Relaxed structures: FeSn2

Shear strain was applied to FeSn2 between [100] and [001]. The strain is the decrease of the right angle between them, in hundredths of a radian. Only the atoms relaxed in the strained cells.

FeSn2 (I4/mcm), +1.5% shear strain between [100] and [001], spin-polarized, relaxed in PBEsol (VASP):
{"group": "C2/c", "cell": {"a": 8.245, "b": 6.434, "c": 5.253, "beta": 128.71}, "sites": [["Fe", "4e", 0, 0.0001, 0.75], ["Sn", "8f", 0.1627, 0.3373, 0.6632]]}

FeSn2 (I4/mcm), +3% shear strain between [100] and [001], spin-polarized, relaxed in PBEsol (VASP):
{"group": "C2/c", "cell": {"a": 8.184, "b": 6.434, "c": 5.254, "beta": 128.2}, "sites": [["Fe", "4e", 0, 0.0002, 0.75], ["Sn", "8f", 0.1627, 0.3373, 0.6638]]}

FeSn2 (I4/mcm), +4.5% shear strain between [100] and [001], spin-polarized, relaxed in PBEsol (VASP):
{"group": "C2/c", "cell": {"a": 8.123, "b": 6.434, "c": 5.254, "beta": 127.68}, "sites": [["Fe", "4e", 0, 0.0003, 0.75], ["Sn", "8f", 0.1626, 0.3373, 0.6643]]}
